Relaxed structures: Si2GeSn

Films of Si2GeSn with (100) faces were cut to different thicknesses. Hydrogen caps every broken bond. Indices refer to the conventional cell of the ordered crystal (Ama2). The in-plane lattice was held at the bulk's, and all atoms relaxed.

The (100) surface of Si2GeSn (Ama2), 6.0 Å film, hydrogen-capped, relaxed in r2SCAN (our DFT code):
20
Lattice="7.1194 -0.0174 0 -2.3394 6.7241 0 0 0 19.6369" pbc="T T F"
H 3.778 5.524 6.097
H 4.978 1.661 6.682
H 1.47 2.107 6.708
H 0.677 5.691 6.716
Sn 4.544 5.005 7.546
Ge 4.384 2.414 7.888
Si -0.213 6.004 7.876
Si 2.076 1.659 8.001
Si 5.653 1.781 9.818
Si 0.817 2.551 9.818
Ge 0.777 5.008 9.818
Sn 3.228 5.937 9.818
Si 2.076 1.659 11.636
Ge 4.384 2.414 11.749
Si -0.213 6.004 11.761
Sn 4.544 5.005 12.091
H 1.47 2.107 12.928
H 0.677 5.691 12.921
H 4.978 1.661 12.955
H 3.778 5.524 13.54

The (100) surface of Si2GeSn (Ama2), 6.0 Å film, hydrogen-capped, relaxed in PBEsol (our DFT code):
20
Lattice="7.133 -0.0331 0 -2.3587 6.7318 0 0 0 19.6369" pbc="T T F"
H 3.772 5.521 6.108
H 4.976 1.653 6.675
H 1.482 2.093 6.705
H 0.659 5.699 6.709
Sn 4.54 4.998 7.564
Ge 4.387 2.407 7.9
Si -0.231 6.008 7.889
Si 2.082 1.651 8.017
Si 5.665 1.769 9.818
Si 0.813 2.549 9.818
Ge 0.77 5.003 9.818
Sn 3.218 5.935 9.818
Si 2.082 1.651 11.62
Ge 4.387 2.407 11.737
Si -0.231 6.008 11.748
Sn 4.54 4.998 12.073
H 1.482 2.093 12.932
H 0.659 5.699 12.928
H 4.976 1.653 12.962
H 3.772 5.521 13.528

The (100) surface of Si2GeSn (Ama2), 6.0 Å film, hydrogen-capped, relaxed in LDA (CP2K):
20
Lattice="7.0068 -0.0068 0 -2.2926 6.6212 0 0 0 19.6369" pbc="T T F"
H 3.689 5.481 6.193
H 4.929 1.637 6.716
H 1.433 2.089 6.729
H 0.69 5.583 6.739
Sn 4.47 4.937 7.593
Ge 4.328 2.383 7.902
Si -0.204 5.906 7.895
Si 2.049 1.639 8.015
Si 5.565 1.757 9.818
Si 0.812 2.514 9.818
Ge 0.781 4.938 9.818
Sn 3.193 5.848 9.818
Si 2.049 1.639 11.622
Ge 4.328 2.383 11.735
Si -0.204 5.906 11.742
Sn 4.47 4.937 12.044
H 4.929 1.637 12.921
H 1.433 2.089 12.908
H 0.69 5.583 12.898
H 3.689 5.481 13.444

The (100) surface of Si2GeSn (Ama2), 8.0 Å film, hydrogen-capped, relaxed in r2SCAN (our DFT code):
24
Lattice="7.1194 -0.0174 0 -2.3394 6.7241 0 0 0 21.6466" pbc="T T F"
H 3.877 5.45 5.961
H 5.011 1.601 6.726
H 0.743 5.683 6.747
H 1.49 2.098 6.756
Sn 4.586 4.977 7.453
Ge 4.42 2.402 7.903
Si -0.185 5.977 7.882
Si 2.113 1.634 8.035
Sn 3.24 5.927 9.694
Si 5.684 1.762 9.843
Ge 0.804 4.984 9.835
Si 0.871 2.509 9.872
Si 2.088 1.642 11.774
Ge 4.449 2.386 11.811
Si -0.189 5.948 11.804
Sn 4.545 4.997 11.952
Si 0.855 2.53 13.612
Ge 0.828 4.961 13.743
Si 5.71 1.775 13.764
Sn 3.209 5.959 14.193
H 1.497 2.093 14.891
H 5.129 2.556 14.9
H -0.122 5.259 14.921
H 3.887 5.443 15.686

The (100) surface of Si2GeSn (Ama2), 8.0 Å film, hydrogen-capped, relaxed in PBEsol (our DFT code):
24
Lattice="7.133 -0.0331 0 -2.3587 6.7318 0 0 0 21.6466" pbc="T T F"
H 3.869 5.447 5.978
H 5.006 1.589 6.724
H 0.727 5.694 6.746
H 1.5 2.087 6.757
Sn 4.583 4.97 7.475
Ge 4.421 2.395 7.92
Si -0.204 5.982 7.9
Si 2.117 1.627 8.056
Sn 3.231 5.925 9.701
Si 5.695 1.75 9.848
Ge 0.796 4.98 9.842
Si 0.866 2.509 9.88
Si 2.089 1.637 11.767
Ge 4.448 2.377 11.805
Si -0.204 5.954 11.799
Sn 4.546 4.987 11.945
Si 0.847 2.532 13.591
Si 5.721 1.759 13.747
Ge 0.821 4.961 13.727
Sn 3.203 5.954 14.171
H 1.483 2.099 14.89
H 5.145 2.545 14.901
H -0.131 5.251 14.923
H 3.887 5.435 15.669

The (100) surface of Si2GeSn (Ama2), 8.0 Å film, hydrogen-capped, relaxed in LDA (CP2K):
24
Lattice="7.0068 -0.0068 0 -2.2926 6.6212 0 0 0 21.6466" pbc="T T F"
H 3.777 5.417 6.081
H 4.96 1.58 6.767
H 1.449 2.081 6.787
H 0.753 5.574 6.783
Sn 4.508 4.914 7.521
Ge 4.361 2.373 7.925
Si -0.178 5.88 7.914
Si 2.084 1.615 8.059
Sn 3.201 5.841 9.719
Ge 0.805 4.915 9.849
Si 5.594 1.741 9.851
Si 0.863 2.475 9.883
Si 2.058 1.623 11.764
Ge 4.383 2.364 11.798
Si -0.18 5.856 11.795
Sn 4.476 4.932 11.927
Si 0.846 2.496 13.588
Si 5.616 1.75 13.732
Ge 0.82 4.896 13.721
Sn 3.174 5.865 14.125
H 1.494 2.048 14.86
H 5.023 2.531 14.863
H -0.124 5.204 14.879
H 3.888 5.337 15.566

The (100) surface of Si2GeSn (Ama2), 10.0 Å film, hydrogen-capped, relaxed in r2SCAN (our DFT code):
28
Lattice="7.1194 -0.0174 0 -2.3394 6.7241 0 0 0 23.6562" pbc="T T F"
H 3.911 5.433 5.863
H 4.963 1.599 6.748
H 1.44 2.131 6.793
H 0.733 5.727 6.777
Sn 4.569 4.992 7.388
Ge 4.383 2.43 7.912
Si -0.22 6.003 7.897
Si 2.074 1.662 8.065
Sn 3.204 5.955 9.601
Si 5.647 1.779 9.85
Si 0.831 2.538 9.903
Ge 0.779 5.014 9.85
Si 2.025 1.683 11.828
Ge 4.413 2.403 11.828
Sn 4.527 5.006 11.828
Si -0.219 5.973 11.828
Si 5.647 1.779 13.807
Si 0.831 2.538 13.753
Ge 0.779 5.014 13.806
Sn 3.204 5.955 14.056
Si 2.074 1.662 15.591
Ge 4.383 2.43 15.744
Si -0.22 6.003 15.759
Sn 4.569 4.992 16.268
H 4.963 1.599 16.908
H 1.44 2.131 16.863
H 0.733 5.727 16.88
H 3.911 5.433 17.793

The (100) surface of Si2GeSn (Ama2), 10.0 Å film, hydrogen-capped, relaxed in PBEsol (our DFT code):
28
Lattice="7.133 -0.0331 0 -2.3587 6.7318 0 0 0 23.6562" pbc="T T F"
H 3.907 5.428 5.881
H 4.958 1.585 6.754
H 1.452 2.119 6.8
H 0.718 5.739 6.783
Sn 4.567 4.984 7.413
Ge 4.385 2.423 7.935
Si -0.238 6.007 7.92
Si 2.079 1.654 8.093
Sn 3.194 5.953 9.609
Si 5.659 1.768 9.861
Si 0.826 2.537 9.916
Ge 0.77 5.01 9.862
Si 2.026 1.678 11.828
Ge 4.412 2.394 11.828
Sn 4.525 4.998 11.828
Si -0.234 5.98 11.828
Si 0.826 2.537 13.74
Si 5.659 1.768 13.795
Ge 0.77 5.01 13.794
Sn 3.194 5.953 14.047
Si 2.079 1.654 15.563
Ge 4.385 2.423 15.722
Si -0.238 6.007 15.736
Sn 4.567 4.984 16.243
H 4.958 1.585 16.902
H 1.452 2.119 16.856
H 0.718 5.739 16.874
H 3.907 5.428 17.775

The (100) surface of Si2GeSn (Ama2), 10.0 Å film, hydrogen-capped, relaxed in LDA (CP2K):
28
Lattice="7.0068 -0.0068 0 -2.2926 6.6212 0 0 0 23.6562" pbc="T T F"
H 3.808 5.4 6.001
H 4.914 1.576 6.803
H 1.404 2.112 6.835
H 0.746 5.617 6.823
Sn 4.493 4.927 7.473
Ge 4.328 2.398 7.947
Si -0.21 5.904 7.939
Si 2.049 1.64 8.101
Sn 3.169 5.865 9.647
Si 5.56 1.756 9.872
Si 0.825 2.501 9.925
Ge 0.782 4.942 9.873
Si 2 1.661 11.828
Ge 4.35 2.378 11.828
Sn 4.461 4.938 11.828
Si -0.208 5.881 11.828
Si 0.825 2.501 13.732
Si 5.56 1.756 13.785
Ge 0.782 4.942 13.783
Sn 3.169 5.865 14.01
Si 2.049 1.64 15.555
Ge 4.328 2.398 15.709
Si -0.21 5.904 15.717
Sn 4.493 4.927 16.183
H 1.404 2.112 16.821
H 0.746 5.617 16.833
H 4.914 1.576 16.853
H 3.808 5.4 17.656

The (100) surface of Si2GeSn (Ama2), 12.1 Å film, hydrogen-capped, relaxed in r2SCAN (our DFT code):
32
Lattice="7.1194 -0.0174 0 -2.3394 6.7241 0 0 0 25.6659" pbc="T T F"
H 3.993 5.376 5.794
H 4.992 1.565 6.769
H 1.466 2.113 6.822
H 0.775 5.712 6.793
Sn 4.61 4.966 7.344
Ge 4.417 2.413 7.923
Si -0.19 5.978 7.905
Si 2.109 1.638 8.088
Sn 3.225 5.94 9.531
Si 5.682 1.755 9.861
Si 0.867 2.512 9.929
Ge 0.814 4.989 9.859
Sn 4.561 4.982 11.734
Ge 4.45 2.386 11.841
Si -0.19 5.945 11.836
Si 2.064 1.655 11.857
Si 5.681 1.76 13.83
Si 0.891 2.491 13.809
Ge 0.804 4.985 13.825
Sn 3.221 5.937 13.932
Si 2.091 1.639 15.736
Ge 4.45 2.397 15.807
Si -0.195 5.943 15.805
Sn 4.563 4.987 16.135
Si 0.86 2.528 17.578
Ge 0.84 4.963 17.743
Si 5.713 1.771 17.761
Sn 3.19 5.978 18.322
H 1.519 2.076 18.844
H 5.146 2.597 18.873
H -0.15 5.23 18.897
H 3.779 5.529 19.872

The (100) surface of Si2GeSn (Ama2), 12.1 Å film, hydrogen-capped, relaxed in PBEsol (our DFT code):
32
Lattice="7.133 -0.0331 0 -2.3587 6.7318 0 0 0 25.6659" pbc="T T F"
H 3.994 5.367 5.812
H 4.987 1.549 6.783
H 1.478 2.101 6.836
H 0.763 5.725 6.807
Sn 4.609 4.957 7.372
Si -0.208 5.982 7.936
Ge 4.419 2.407 7.953
Si 2.114 1.63 8.123
Sn 3.212 5.941 9.54
Si 5.693 1.744 9.879
Si 0.862 2.511 9.949
Ge 0.804 4.985 9.877
Sn 4.559 4.975 11.733
Ge 4.449 2.377 11.847
Si -0.206 5.952 11.842
Si 2.064 1.65 11.863
Si 5.693 1.747 13.824
Si 0.886 2.49 13.803
Ge 0.795 4.981 13.819
Sn 3.215 5.933 13.932
Si 2.092 1.634 15.717
Ge 4.45 2.387 15.789
Si -0.209 5.95 15.787
Sn 4.567 4.975 16.126
Si 0.851 2.53 17.543
Si 5.723 1.755 17.73
Ge 0.833 4.963 17.713
Sn 3.182 5.974 18.294
H 1.504 2.083 18.83
H 5.163 2.589 18.859
H -0.163 5.219 18.883
H 3.77 5.527 19.854

The (100) surface of Si2GeSn (Ama2), 12.1 Å film, hydrogen-capped, relaxed in LDA (CP2K):
32
Lattice="7.0068 -0.0068 0 -2.2926 6.6212 0 0 0 25.6659" pbc="T T F"
H 3.885 5.346 5.945
H 4.941 1.543 6.835
H 1.427 2.095 6.877
H 0.787 5.604 6.852
Sn 4.53 4.904 7.444
Ge 4.359 2.383 7.97
Si -0.182 5.881 7.96
Si 2.081 1.618 8.136
Sn 3.189 5.852 9.596
Si 5.592 1.734 9.894
Ge 0.814 4.919 9.894
Si 0.858 2.477 9.962
Sn 4.492 4.917 11.755
Si -0.182 5.854 11.848
Si 2.036 1.635 11.868
Ge 4.383 2.364 11.851
Si 5.593 1.738 13.818
Si 0.881 2.458 13.798
Ge 0.804 4.915 13.815
Sn 3.183 5.85 13.911
Si 2.062 1.62 15.704
Ge 4.384 2.374 15.772
Si -0.186 5.852 15.772
Sn 4.491 4.924 16.07
Si 0.85 2.495 17.53
Si 5.619 1.747 17.706
Ge 0.83 4.898 17.696
Sn 3.157 5.882 18.222
H 1.515 2.033 18.789
H 5.041 2.573 18.814
H -0.154 5.174 18.831
H 3.786 5.416 19.721
